Relaxed structures: Ni2AuIn

In Ni2AuIn, one Au atom in 8 was replaced by Cu or Ag. All runs used one cell of 32 atoms, in which the atoms and the lattice relaxed.

Ni2AuIn (P4/mmm), relaxed in rMS-RPBEl (VASP):
{"group": "P4/mmm", "cell": {"a": 3.992, "c": 3.602}, "sites": [["Au", "1a", 0, 0, 0], ["In", "1c", 0.5, 0.5, 0], ["Ni", "2e", 0, 0.5, 0.5]]}

Ni2AuIn (P4/mmm), relaxed in r2SCAN+rVV10 (our DFT code):
{"group": "P4/mmm", "cell": {"a": 3.983, "c": 3.574}, "sites": [["Au", "1a", 0, 0, 0], ["In", "1c", 0.5, 0.5, 0], ["Ni", "2e", 0, 0.5, 0.5]]}

Ni2AuIn (P4/mmm), relaxed in HSE06 (our DFT code):
{"group": "P4/mmm", "cell": {"a": 4.01, "c": 3.577}, "sites": [["Au", "1a", 0, 0, 0], ["In", "1c", 0.5, 0.5, 0], ["Ni", "2e", 0, 0.5, 0.5]]}

Cu substituting for Au in Ni2AuIn (P4/mmm), 1 in 8, relaxed in r2SCAN (our DFT code):
{"group": "I4/mmm", "cell": {"a": 7.963, "c": 14.328}, "sites": [["Au", "2b", 0, 0, 0.5], ["Au", "4c", 0, 0.5, 0], ["Au", "4d", 0, 0.5, 0.25], ["Au", "4e", 0, 0, 0.2504], ["Cu", "2a", 0, 0, 0], ["In", "8f", 0.25, 0.25, 0.25], ["In", "8h", 0.246, 0.246, 0], ["Ni", "16n", 0, 0.2435, 0.1229], ["Ni", "16n", 0, 0.2499, 0.3758]]}

Cu substituting for Au in Ni2AuIn (P4/mmm), 1 in 8, relaxed in PBEsol (our DFT code):
{"group": "I4/mmm", "cell": {"a": 7.926, "c": 14.254}, "sites": [["Au", "2b", 0, 0, 0.5], ["Au", "4c", 0, 0.5, 0], ["Au", "4d", 0, 0.5, 0.25], ["Au", "4e", 0, 0, 0.2506], ["Cu", "2a", 0, 0, 0], ["In", "8f", 0.25, 0.25, 0.25], ["In", "8h", 0.246, 0.246, 0], ["Ni", "16n", 0, 0.2438, 0.1231], ["Ni", "16n", 0, 0.25, 0.3758]]}

Cu substituting for Au in Ni2AuIn (P4/mmm), 1 in 8, relaxed in rMS-RPBEl (VASP):
{"group": "I4/mmm", "cell": {"a": 7.952, "c": 14.368}, "sites": [["Au", "2b", 0, 0, 0.5], ["Au", "4c", 0, 0.5, 0], ["Au", "4d", 0, 0.5, 0.25], ["Au", "4e", 0, 0, 0.25], ["Cu", "2a", 0, 0, 0], ["In", "8f", 0.25, 0.25, 0.25], ["In", "8h", 0.2464, 0.2464, 0], ["Ni", "16n", 0, 0.2448, 0.1232], ["Ni", "16n", 0, 0.2498, 0.3755]]}

Cu substituting for Au in Ni2AuIn (P4/mmm), 1 in 8, relaxed in r2SCAN+rVV10 (our DFT code):
{"group": "I4/mmm", "cell": {"a": 7.931, "c": 14.255}, "sites": [["Au", "2b", 0, 0, 0.5], ["Au", "4c", 0, 0.5, 0], ["Au", "4d", 0, 0.5, 0.25], ["Au", "4e", 0, 0, 0.2505], ["Cu", "2a", 0, 0, 0], ["In", "8f", 0.25, 0.25, 0.25], ["In", "8h", 0.246, 0.246, 0], ["Ni", "16n", 0, 0.2436, 0.123], ["Ni", "16n", 0, 0.25, 0.3758]]}

Cu substituting for Au in Ni2AuIn (P4/mmm), 1 in 8, relaxed in HSE06 (our DFT code):
{"group": "I4/mmm", "cell": {"a": 7.991, "c": 14.263}, "sites": [["Au", "2b", 0, 0, 0.5], ["Au", "4c", 0, 0.5, 0], ["Au", "4d", 0, 0.5, 0.25], ["Au", "4e", 0, 0, 0.2501], ["Cu", "2a", 0, 0, 0], ["In", "8f", 0.25, 0.25, 0.25], ["In", "8h", 0.2466, 0.2466, 0], ["Ni", "16n", 0, 0.2447, 0.123], ["Ni", "16n", 0, 0.2498, 0.3757]]}

Ag substituting for Au in Ni2AuIn (P4/mmm), 1 in 8, relaxed in r2SCAN (our DFT code):
{"group": "I4/mmm", "cell": {"a": 8.003, "c": 14.345}, "sites": [["Ag", "2a", 0, 0, 0], ["Au", "2b", 0, 0, 0.5], ["Au", "4c", 0, 0.5, 0], ["Au", "4d", 0, 0.5, 0.25], ["Au", "4e", 0, 0, 0.2484], ["In", "8f", 0.25, 0.25, 0.25], ["In", "8h", 0.2493, 0.2493, 0], ["Ni", "16n", 0, 0.2492, 0.3749], ["Ni", "16n", 0, 0.2514, 0.125]]}

Ag substituting for Au in Ni2AuIn (P4/mmm), 1 in 8, relaxed in PBEsol (our DFT code):
{"group": "I4/mmm", "cell": {"a": 7.965, "c": 14.268}, "sites": [["Ag", "2a", 0, 0, 0], ["Au", "2b", 0, 0, 0.5], ["Au", "4c", 0, 0.5, 0], ["Au", "4d", 0, 0.5, 0.25], ["Au", "4e", 0, 0, 0.2487], ["In", "8f", 0.25, 0.25, 0.25], ["In", "8h", 0.2492, 0.2492, 0], ["Ni", "16n", 0, 0.2494, 0.375], ["Ni", "16n", 0, 0.2511, 0.1251]]}

Ag substituting for Au in Ni2AuIn (P4/mmm), 1 in 8, relaxed in rMS-RPBEl (VASP):
{"group": "I4/mmm", "cell": {"a": 7.99, "c": 14.391}, "sites": [["Ag", "2a", 0, 0, 0], ["Au", "2b", 0, 0, 0.5], ["Au", "4c", 0, 0.5, 0], ["Au", "4d", 0, 0.5, 0.25], ["Au", "4e", 0, 0, 0.2486], ["In", "8f", 0.25, 0.25, 0.25], ["In", "8h", 0.2494, 0.2494, 0], ["Ni", "16n", 0, 0.2495, 0.3749], ["Ni", "16n", 0, 0.2514, 0.1251]]}

Ag substituting for Au in Ni2AuIn (P4/mmm), 1 in 8, relaxed in r2SCAN+rVV10 (our DFT code):
{"group": "I4/mmm", "cell": {"a": 7.971, "c": 14.271}, "sites": [["Ag", "2a", 0, 0, 0], ["Au", "2b", 0, 0, 0.5], ["Au", "4c", 0, 0.5, 0], ["Au", "4d", 0, 0.5, 0.25], ["Au", "4e", 0, 0, 0.2485], ["In", "8f", 0.25, 0.25, 0.25], ["In", "8h", 0.2493, 0.2493, 0], ["Ni", "16n", 0, 0.2493, 0.3749], ["Ni", "16n", 0, 0.2512, 0.125]]}

Ag substituting for Au in Ni2AuIn (P4/mmm), 1 in 8, relaxed in HSE06 (our DFT code):
{"group": "I4/mmm", "cell": {"a": 8.031, "c": 14.273}, "sites": [["Ag", "2a", 0, 0, 0], ["Au", "2b", 0, 0, 0.5], ["Au", "4c", 0, 0.5, 0], ["Au", "4d", 0, 0.5, 0.25], ["Au", "4e", 0, 0, 0.2486], ["In", "8f", 0.25, 0.25, 0.25], ["In", "8h", 0.2497, 0.2497, 0], ["Ni", "16n", 0, 0.2494, 0.3749], ["Ni", "16n", 0, 0.2515, 0.125]]}
